Relaxed structures: RuAgF6

One point defect at a time was put into RuAgF6: Ru vacancy; Ag interstitial. The perfect cell has 32 atoms. Its lattice was held, and the atoms relaxed.

RuAgF6 (R-3), spin-polarized, relaxed in r2SCAN (VASP):
{"group": "R-3", "cell": {"a": 5.149, "c": 15.043}, "sites": [["Ag", "3a", 0, 0, 0], ["F", "18f", 0.0209, 0.7137, 0.4269], ["Ru", "3b", 0, 0, 0.5]]}

RuAgF6 (R-3), spin-polarized, relaxed in AM05 (SIESTA):
{"group": "R-3", "cell": {"a": 5.259, "c": 14.852}, "sites": [["Ag", "3a", 0, 0, 0], ["F", "18f", 0.021, 0.3019, 0.4262], ["Ru", "3b", 0, 0, 0.5]]}

A neutral Ru vacancy in RuAgF6 (R-3), 32-atom cell, spin-polarized, relaxed in r2SCAN (VASP):
{"group": "R-3", "cell": {"a": 10.298, "c": 15.043}, "sites": [["Ag", "3a", 0, 0, 0], ["Ag", "9e", 0, 0.5, 0], ["F", "18f", 0.0033, 0.1816, 0.3982], ["F", "18f", 0.0051, 0.6544, 0.4293], ["F", "18f", 0.0161, 0.1778, 0.7645], ["F", "18f", 0.0226, 0.8312, 0.9105], ["Ru", "9d", 0, 0.5, 0.5]]}

A neutral Ru vacancy in RuAgF6 (R-3), 32-atom cell, spin-polarized, relaxed in PBEsol (GPAW):
{"group": "R-3", "cell": {"a": 10.492, "c": 14.814}, "sites": [["Ag", "3a", 0, 0, 0], ["Ag", "9e", 0, 0.5, 0], ["F", "18f", 0.0086, 0.6533, 0.4293], ["F", "18f", 0.0126, 0.1856, 0.4022], ["F", "18f", 0.0193, 0.1837, 0.7627], ["F", "18f", 0.0276, 0.8357, 0.9111], ["Ru", "9d", 0, 0.5, 0.5]]}

A neutral Ru vacancy in RuAgF6 (R-3), 32-atom cell, spin-polarized, relaxed in AM05 (SIESTA):
{"group": "R-3", "cell": {"a": 10.517, "c": 14.852}, "sites": [["Ag", "3a", 0, 0, 0], ["Ag", "9e", 0, 0.5, 0], ["F", "18f", 0.0039, 0.3538, 0.5716], ["F", "18f", 0.0108, 0.1845, 0.4036], ["F", "18f", 0.021, 0.8285, 0.9088], ["F", "18f", 0.024, 0.1817, 0.761], ["Ru", "9d", 0, 0.5, 0.5]]}

A neutral Ag interstitial in RuAgF6 (R-3), 32-atom cell, spin-polarized, relaxed in r2SCAN (VASP):
{"group": "R3", "cell": {"a": 10.298, "c": 15.043}, "sites": [["Ag", "3a", 0, 0, 0.3004], ["Ag", "3a", 0, 0, 0.9919], ["Ag", "9b", 0.1382, 0.3603, 0.3353], ["F", "9b", 0.0019, 0.3997, 0.5794], ["F", "9b", 0.0025, 0.6502, 0.0839], ["F", "9b", 0.0226, 0.8645, 0.584], ["F", "9b", 0.0279, 0.8178, 0.2268], ["F", "9b", 0.0394, 0.1666, 0.7684], ["F", "9b", 0.1522, 0.6913, 0.5737], ["F", "9b", 0.1567, 0.0165, 0.4342], ["F", "9b", 0.1823, 0.4631, 0.7563], ["Ru", "3a", 0, 0, 0.5102], ["Ru", "9b", 0.0104, 0.5427, 0.4973]]}

A neutral Ag interstitial in RuAgF6 (R-3), 32-atom cell, spin-polarized, relaxed in PBEsol (GPAW):
{"group": "R3", "cell": {"a": 10.492, "c": 14.814}, "sites": [["Ag", "3a", 0, 0, 0.0008], ["Ag", "3a", 0, 0, 0.2948], ["Ag", "9b", 0.1465, 0.3505, 0.335], ["F", "9b", 0.0039, 0.384, 0.5772], ["F", "9b", 0.0083, 0.8071, 0.2311], ["F", "9b", 0.0139, 0.8621, 0.5814], ["F", "9b", 0.0187, 0.6746, 0.4212], ["F", "9b", 0.0306, 0.1693, 0.7647], ["F", "9b", 0.1512, 0.0132, 0.4304], ["F", "9b", 0.1532, 0.6729, 0.5759], ["F", "9b", 0.176, 0.4616, 0.757], ["Ru", "3a", 0, 0, 0.5081], ["Ru", "9b", 0.0139, 0.5303, 0.4982]]}

A neutral Ag interstitial in RuAgF6 (R-3), 32-atom cell, spin-polarized, relaxed in AM05 (SIESTA):
{"group": "R3", "cell": {"a": 10.517, "c": 14.852}, "sites": [["Ag", "3a", 0, 0, 0.2859], ["Ag", "3a", 0, 0, 0.9943], ["Ag", "9b", 0.1462, 0.3707, 0.3339], ["F", "9b", 0.0013, 0.4064, 0.5866], ["F", "9b", 0.0177, 0.6825, 0.4176], ["F", "9b", 0.0264, 0.8712, 0.5777], ["F", "9b", 0.0308, 0.8126, 0.2292], ["F", "9b", 0.0423, 0.1696, 0.771], ["F", "9b", 0.152, 0.6924, 0.5759], ["F", "9b", 0.1543, 0.0202, 0.4246], ["F", "9b", 0.1849, 0.4632, 0.7622], ["Ru", "3a", 0, 0, 0.5016], ["Ru", "9b", 0.011, 0.5446, 0.5008]]}
